Relaxed structures: CdGeP2

The amount of V in CdGeP2 was varied, by putting it in place of one Cd atom in cells of 40 and 16 atoms. In each cell the atoms and the lattice relaxed.

CdGeP2 (I-42d), relaxed in r2SCAN+D3(BJ)-ATM:
{"group": "I-42d", "cell": {"a": 5.739, "c": 10.786}, "sites": [["Cd", "4a", 0, 0, 0], ["Ge", "4b", 0, 0, 0.5], ["P", "8d", 0.2168, 0.25, 0.625]]}

V substituting for Cd in CdGeP2 (I-42d), 10% V, spin-polarized, relaxed in r2SCAN:
{"group": "I-4", "cell": {"a": 12.858, "c": 10.784}, "sites": [["Cd", "2b", 0, 0, 0.5], ["Cd", "8g", 0.097, 0.303, 0.9942], ["Cd", "8g", 0.0995, 0.7998, 0.2493], ["Ge", "2a", 0, 0, 0], ["Ge", "2c", 0, 0.5, 0.25], ["Ge", "8g", 0.0986, 0.3004, 0.5027], ["Ge", "8g", 0.1016, 0.8008, 0.7495], ["P", "8g", 0.0372, 0.6433, 0.3756], ["P", "8g", 0.0426, 0.1623, 0.6263], ["P", "8g", 0.057, 0.1386, 0.1219], ["P", "8g", 0.064, 0.6496, 0.8637], ["P", "8g", 0.236, 0.2445, 0.3771], ["V", "2d", 0, 0.5, 0.75]]}

V substituting for Cd in CdGeP2 (I-42d), 10% V, spin-polarized, relaxed in PBEsol:
{"group": "I-4", "cell": {"a": 12.745, "c": 10.796}, "sites": [["Cd", "2b", 0, 0, 0.5], ["Cd", "8g", 0.0967, 0.3042, 0.9931], ["Cd", "8g", 0.0993, 0.7999, 0.2489], ["Ge", "2a", 0, 0, 0], ["Ge", "2c", 0, 0.5, 0.25], ["Ge", "8g", 0.0984, 0.3004, 0.503], ["Ge", "8g", 0.1019, 0.8009, 0.7497], ["P", "8g", 0.0387, 0.6442, 0.3754], ["P", "8g", 0.0433, 0.1607, 0.6267], ["P", "8g", 0.0564, 0.1407, 0.1209], ["P", "8g", 0.0626, 0.6473, 0.8619], ["P", "8g", 0.2374, 0.2453, 0.3772], ["V", "2d", 0, 0.5, 0.75]]}

V substituting for Cd in CdGeP2 (I-42d), 10% V, spin-polarized, relaxed in r2SCAN+D3(BJ)-ATM:
{"group": "I-4", "cell": {"a": 12.81, "c": 10.735}, "sites": [["Cd", "2b", 0, 0, 0.5], ["Cd", "8g", 0.0969, 0.3031, 0.994], ["Cd", "8g", 0.0995, 0.7997, 0.2492], ["Ge", "2a", 0, 0, 0], ["Ge", "2c", 0, 0.5, 0.25], ["Ge", "8g", 0.0985, 0.3003, 0.5028], ["Ge", "8g", 0.1017, 0.8009, 0.7495], ["P", "8g", 0.0373, 0.6433, 0.3756], ["P", "8g", 0.0426, 0.1621, 0.6264], ["P", "8g", 0.0569, 0.1388, 0.1217], ["P", "8g", 0.0641, 0.6496, 0.8635], ["P", "8g", 0.236, 0.2445, 0.3772], ["V", "2d", 0, 0.5, 0.75]]}

V substituting for Cd in CdGeP2 (I-42d), 25% V, spin-polarized, relaxed in r2SCAN:
16
Lattice="2.8459 2.8662 -5.3503 -2.8459 -2.8662 -5.3503 -5.7431 5.7835 0" pbc="T T T"
P -1.594 1.441 -9.404
P -4.175 4.251 -9.263
V -5.73 2.905 -7.96
Cd -0.013 2.879 -8.015
Ge -2.884 5.771 -8.011
P -1.349 -1.277 -6.779
P -4.369 1.303 -6.779
P -1.46 4.506 -6.686
P -4.309 7.036 -6.686
Cd -8.518 2.894 -5.358
Cd -2.942 2.915 -5.358
Ge -5.725 5.785 -5.343
Ge -0.043 5.757 -5.343
P -1.277 1.451 -4.053
P -4.439 4.424 -3.913
Ge -0.013 2.879 -2.705

V substituting for Cd in CdGeP2 (I-42d), 25% V, spin-polarized, relaxed in PBEsol:
16
Lattice="2.8312 2.8414 -5.3691 -2.8312 -2.8414 -5.3691 -5.6762 5.6965 0" pbc="T T T"
P -1.551 1.414 -9.44
P -4.145 4.174 -9.272
V -5.673 2.852 -8.033
Ge -2.842 5.693 -8.031
P -1.323 -1.328 -6.803
P -4.346 1.334 -6.803
P -1.425 4.427 -6.706
P -4.258 6.959 -6.706
Cd -8.433 2.811 -5.373
Cd -2.913 2.893 -5.373
Ge -5.662 5.691 -5.365
Ge -0.021 5.696 -5.365
P -1.287 1.435 -4.071
P -4.369 4.371 -3.903
Cd -2.835 0.003 -2.686
Ge -0.003 2.845 -2.715

V substituting for Cd in CdGeP2 (I-42d), 25% V, spin-polarized, relaxed in r2SCAN+D3(BJ)-ATM:
16
Lattice="2.8153 2.8494 -5.306 -2.8153 -2.8494 -5.306 -5.7571 5.8248 0" pbc="T T T"
P -1.584 1.443 -9.339
P -4.188 4.263 -9.197
Ge -2.91 5.793 -7.952
Cd -0.032 2.881 -7.939
V -5.725 2.944 -7.806
P -1.351 -1.231 -6.734
P -4.343 1.294 -6.734
P -1.489 4.516 -6.641
P -4.331 7.071 -6.641
Ge 0.011 0.017 -5.292
Cd -8.481 2.948 -5.316
Cd -2.97 2.94 -5.316
Ge -0.075 5.745 -5.292
P -1.295 1.469 -4.033
P -4.447 4.474 -3.891
Ge -0.032 2.881 -2.69

V substituting for Cd in CdGeP2 (I-42d), 25% V, spin-polarized, relaxed in HSE06:
16
Lattice="2.8405 2.8622 -5.3281 -2.8405 -2.8622 -5.3281 -5.8003 5.843 0" pbc="T T T"
P -1.61 1.454 -9.371
P -4.198 4.292 -9.252
Cd -0.03 2.892 -7.972
V -5.77 2.951 -7.839
P -1.385 -1.226 -6.751
P -4.356 1.286 -6.751
P -1.496 4.541 -6.669
P -4.364 7.086 -6.669
Ge 0.006 0.011 -5.321
Cd -2.972 2.947 -5.33
Cd -8.569 2.955 -5.33
Ge -0.066 5.773 -5.321
P -1.29 1.467 -4.043
P -4.502 4.472 -3.924
Ge -0.03 2.892 -2.7
Ge -5.77 2.951 -2.663
